Relaxed structures: Ni2CuSn

Shear strain was applied to Ni2CuSn between [010] and [001]. The strain is the decrease of the right angle between them, in hundredths of a radian. Indices refer to the conventional cell of the ordered crystal (Amm2). On the hexagonal axes of the simpler crystal in which Ni and Cu aren't told apart, [001] is of the type <10-10> and [010] is of the type <11-20>. Only the atoms relaxed in the strained cells.

Ni2CuSn (Amm2), +1.12% shear strain between [010] and [001], relaxed in PBE:
{"group": "Pm", "cell": {"a": 5.359, "b": 4.294, "c": 5.362, "beta": 119.34}, "sites": [["Cu", "1b", 0.1558, 0.5, 0.8481], ["Cu", "1b", 0.6932, 0.5, 0.8495], ["Ni", "1a", 0.3206, 0, 0.1549], ["Ni", "1a", 0.8352, 0, 0.1558], ["Ni", "1a", 0.8368, 0, 0.6718], ["Ni", "1b", 0.1635, 0.5, 0.3296], ["Sn", "1a", 0.3295, 0, 0.6569], ["Sn", "1b", 0.6653, 0.5, 0.3333]]}

Ni2CuSn (Amm2), +1.12% shear strain between [010] and [001], relaxed in r2SCAN:
{"group": "Pm", "cell": {"a": 5.285, "b": 4.247, "c": 5.292, "beta": 119.31}, "sites": [["Cu", "1b", 0.1559, 0.5, 0.8482], ["Cu", "1b", 0.693, 0.5, 0.8495], ["Ni", "1a", 0.3207, 0, 0.1548], ["Ni", "1a", 0.8352, 0, 0.1557], ["Ni", "1a", 0.8368, 0, 0.6715], ["Ni", "1b", 0.1636, 0.5, 0.3298], ["Sn", "1a", 0.3295, 0, 0.6569], ["Sn", "1b", 0.6655, 0.5, 0.3337]]}

Ni2CuSn (Amm2), +2.25% shear strain between [010] and [001], relaxed in PBE:
{"group": "Pm", "cell": {"a": 5.336, "b": 4.294, "c": 5.36, "beta": 118.85}, "sites": [["Cu", "1b", 0.1497, 0.5, 0.3062], ["Cu", "1b", 0.1526, 0.5, 0.8444], ["Ni", "1a", 0.3282, 0, 0.1622], ["Ni", "1a", 0.8437, 0, 0.1643], ["Ni", "1a", 0.8456, 0, 0.6795], ["Ni", "1b", 0.6704, 0.5, 0.8378], ["Sn", "1a", 0.3431, 0, 0.6695], ["Sn", "1b", 0.6666, 0.5, 0.336]]}

Ni2CuSn (Amm2), +2.25% shear strain between [010] and [001], relaxed in r2SCAN:
{"group": "Pm", "cell": {"a": 5.266, "b": 4.247, "c": 5.286, "beta": 118.82}, "sites": [["Cu", "1b", 0.1497, 0.5, 0.3066], ["Cu", "1b", 0.1525, 0.5, 0.8444], ["Ni", "1a", 0.3285, 0, 0.1622], ["Ni", "1a", 0.8439, 0, 0.1642], ["Ni", "1a", 0.8457, 0, 0.6793], ["Ni", "1b", 0.6703, 0.5, 0.8378], ["Sn", "1a", 0.3432, 0, 0.6695], ["Sn", "1b", 0.6663, 0.5, 0.3359]]}

Ni2CuSn (Amm2), +3.38% shear strain between [010] and [001], relaxed in PBE:
{"group": "Pm", "cell": {"a": 5.31, "b": 4.294, "c": 5.36, "beta": 118.36}, "sites": [["Cu", "1b", 0.1489, 0.5, 0.3055], ["Cu", "1b", 0.1532, 0.5, 0.8447], ["Ni", "1a", 0.3283, 0, 0.1613], ["Ni", "1a", 0.8433, 0, 0.1638], ["Ni", "1a", 0.8462, 0, 0.6796], ["Ni", "1b", 0.6704, 0.5, 0.8391], ["Sn", "1a", 0.3432, 0, 0.6686], ["Sn", "1b", 0.6666, 0.5, 0.3374]]}

Ni2CuSn (Amm2), +3.38% shear strain between [010] and [001], relaxed in r2SCAN:
{"group": "Pm", "cell": {"a": 5.24, "b": 4.247, "c": 5.286, "beta": 118.33}, "sites": [["Cu", "1b", 0.1489, 0.5, 0.306], ["Cu", "1b", 0.1531, 0.5, 0.8447], ["Ni", "1a", 0.3285, 0, 0.1612], ["Ni", "1a", 0.8436, 0, 0.1637], ["Ni", "1a", 0.8462, 0, 0.6794], ["Ni", "1b", 0.6702, 0.5, 0.8392], ["Sn", "1a", 0.3432, 0, 0.6684], ["Sn", "1b", 0.6663, 0.5, 0.3373]]}
